Relaxed structures: Ba3InSb2O9

One point defect at a time was put into Ba3InSb2O9: O vacancy (next to 1 In and 1 Sb); Sb vacancy; Ba vacancy (site 1 of 2). The perfect cell has 45 atoms. Its lattice was held, and the atoms relaxed.

Ba3InSb2O9 (P-3m1), relaxed in PBEsol:
{"group": "P-3m1", "cell": {"a": 5.893, "c": 7.218}, "sites": [["Ba", "1a", 0, 0, 0], ["Ba", "2d", "1/3", "2/3", 0.6644], ["In", "1b", 0, 0, 0.5], ["O", "3e", 0, 0.5, 0], ["O", "6i", 0.1711, 0.3422, 0.3259], ["Sb", "2d", "1/3", "2/3", 0.1692]]}

A neutral O vacancy (next to 1 In and 1 Sb) in Ba3InSb2O9 (P-3m1), 45-atom cell, relaxed in r2SCAN:
44
Lattice="5.9112 0 7.2375 -2.9556 5.1192 7.2375 -2.9556 -5.1192 7.2375" pbc="T T T"
In 0.03 -0.006 3.609
O 1.586 -0.914 4.83
O 0 1.731 4.813
O -1.482 -0.888 4.907
O 1.456 -2.571 7.234
O 2.941 -0.154 7.203
Ba 0.033 0.094 7.224
O -1.696 2.547 7.218
O -1.403 -2.428 7.283
Ba 5.869 0.011 7.3
Sb 0.004 -3.378 8.439
Sb -2.978 1.684 8.456
Sb 2.97 1.705 8.564
O -1.487 0.896 9.533
O -1.424 -4.191 9.569
O 0.056 -1.778 9.597
Ba -2.902 -1.708 9.581
O 4.396 0.772 9.589
O -2.965 3.338 9.606
Ba -0.038 3.416 9.576
Ba 2.953 -1.714 9.656
O 1.51 0.866 9.685
In 0.001 -0.013 10.849
O -1.507 -0.854 12.043
Ba -2.894 1.778 12.039
Ba -0.06 -3.378 12.129
O 1.575 -0.937 12.101
Ba 2.908 1.625 12.079
O 3.113 -3.409 12.176
O 0.009 1.729 12.151
O 1.531 4.18 12.209
Sb -3.108 -1.624 13.075
Sb 3.018 -1.704 13.258
Sb 0.015 3.376 13.265
O 1.681 -2.508 14.435
O -1.843 -2.335 14.356
Ba -0.057 -0.069 14.448
O 2.954 -0.005 14.453
O -3.036 0.194 14.467
O 1.372 2.444 14.55
O -1.537 0.87 16.802
O 1.592 0.808 16.908
O 0.163 -1.778 17.06
In -0.056 0.039 18.088

A neutral O vacancy (next to 1 In and 1 Sb) in Ba3InSb2O9 (P-3m1), 45-atom cell, relaxed in PBEsol:
44
Lattice="5.8931 0 7.2179 -2.9465 5.1036 7.2179 -2.9465 -5.1036 7.2179" pbc="T T T"
In 0.023 -0.006 3.599
O 1.595 -0.906 4.779
O 0.015 1.711 4.818
O -1.464 -0.892 4.903
O 1.427 -2.537 7.209
O 2.906 -0.071 7.17
Ba 0.016 0.085 7.203
O -1.679 2.547 7.183
O -1.44 -2.417 7.304
Ba 5.852 0.01 7.288
Sb 0.001 -3.372 8.421
Sb -2.971 1.679 8.44
Sb 2.956 1.705 8.498
O 4.385 0.747 9.541
O -1.461 0.882 9.49
O -1.421 -4.189 9.555
O 0.067 -1.78 9.596
Ba -2.902 -1.7 9.56
Ba 2.936 -1.696 9.629
O 1.491 0.874 9.631
O -2.933 3.328 9.594
Ba -0.042 3.398 9.553
In 0.001 -0.009 10.815
O -1.486 -0.852 12.024
O 1.577 -0.934 12.032
Ba 2.896 1.615 12.027
Ba -2.883 1.78 12.006
Ba -0.083 -3.354 12.063
O 0.029 1.713 12.124
O 3.119 -3.426 12.16
O 1.579 4.155 12.197
Sb -3.093 -1.621 13.064
Sb 2.991 -1.708 13.221
Sb 0.018 3.385 13.226
O -1.781 -2.349 14.348
O 1.592 -2.506 14.387
Ba -0.058 -0.045 14.397
O 2.903 -0.002 14.413
O -3.041 0.18 14.41
O 1.348 2.46 14.558
O -1.513 0.846 16.74
O 1.611 0.79 16.908
O 0.181 -1.776 17.002
In -0.045 0.031 18.042

A neutral Sb vacancy in Ba3InSb2O9 (P-3m1), 45-atom cell, relaxed in r2SCAN:
{"group": "R3", "cell": {"a": 10.238, "c": 21.713}, "sites": [["Ba", "3a", 0, 0, 0.233], ["Ba", "3a", 0, 0, 0.5438], ["Ba", "3a", 0, 0, 0.8866], ["Ba", "9b", 0.0011, 0.686, 0.338], ["Ba", "9b", 0.0217, 0.3545, 0.1091], ["In", "9b", 0.0111, 0.6755, 0.8349], ["O", "9b", 0.0001, 0.8417, 0.1064], ["O", "9b", 0.0002, 0.8215, 0.4482], ["O", "9b", 0.0063, 0.4944, 0.5577], ["O", "9b", 0.0099, 0.1669, 0.6655], ["O", "9b", 0.1424, 0.4741, 0.9965], ["O", "9b", 0.1583, 0.3351, 0.2257], ["O", "9b", 0.1603, 0.1553, 0.7723], ["O", "9b", 0.1636, 0.0054, 0.9992], ["O", "9b", 0.1659, 0.3378, 0.5604], ["Sb", "3a", 0, 0, 0.0549], ["Sb", "3a", 0, 0, 0.7196], ["Sb", "9b", 0.0001, 0.3413, 0.277]]}

A neutral Sb vacancy in Ba3InSb2O9 (P-3m1), 45-atom cell, relaxed in PBEsol:
{"group": "R3", "cell": {"a": 10.207, "c": 21.654}, "sites": [["Ba", "3a", 0, 0, 0.2102], ["Ba", "3a", 0, 0, 0.5534], ["Ba", "3a", 0, 0, 0.9001], ["Ba", "9b", 0.0012, 0.6862, 0.0048], ["Ba", "9b", 0.0237, 0.3562, 0.7758], ["In", "9b", 0.0102, 0.6747, 0.5014], ["O", "9b", 0.0002, 0.8232, 0.1146], ["O", "9b", 0.0016, 0.841, 0.7726], ["O", "9b", 0.0048, 0.4951, 0.2244], ["O", "9b", 0.0114, 0.1685, 0.3325], ["O", "9b", 0.1446, 0.4765, 0.6636], ["O", "9b", 0.1595, 0.3352, 0.8923], ["O", "9b", 0.1631, 0.0041, 0.6655], ["O", "9b", 0.1631, 0.1542, 0.4394], ["O", "9b", 0.1653, 0.3379, 0.2263], ["Sb", "3a", 0, 0, 0.3867], ["Sb", "3a", 0, 0, 0.7216], ["Sb", "9b", 0.007, 0.3333, 0.2772]]}

A neutral Ba vacancy (site 1 of 2) in Ba3InSb2O9 (P-3m1), 45-atom cell, relaxed in r2SCAN:
{"group": "R-3", "cell": {"a": 10.238, "c": 21.713}, "sites": [["Ba", "6c", 0, 0, 0.3324], ["Ba", "18f", 0.0002, 0.332, 0.8888], ["In", "3b", 0, 0, 0.5], ["In", "6c", 0, 0, 0.1636], ["O", "9e", 0, 0.5, 0], ["O", "18f", 0.0003, 0.8194, 0.8872], ["O", "18f", 0.0019, 0.829, 0.2265], ["O", "18f", 0.0023, 0.1737, 0.4405], ["O", "18f", 0.01, 0.5056, 0.3334], ["Sb", "18f", 0.0005, 0.6699, 0.9442]]}

A neutral Ba vacancy (site 1 of 2) in Ba3InSb2O9 (P-3m1), 45-atom cell, relaxed in PBEsol:
{"group": "R-3", "cell": {"a": 10.207, "c": 21.654}, "sites": [["Ba", "6c", 0, 0, 0.3323], ["Ba", "18f", 0.0003, 0.3327, 0.8886], ["In", "3b", 0, 0, 0.5], ["In", "6c", 0, 0, 0.1636], ["O", "9e", 0, 0.5, 0], ["O", "18f", 0.0006, 0.8187, 0.8861], ["O", "18f", 0.0028, 0.8308, 0.2264], ["O", "18f", 0.0034, 0.1736, 0.4407], ["O", "18f", 0.0116, 0.5067, 0.3334], ["Sb", "18f", 0.0006, 0.6696, 0.9441]]}
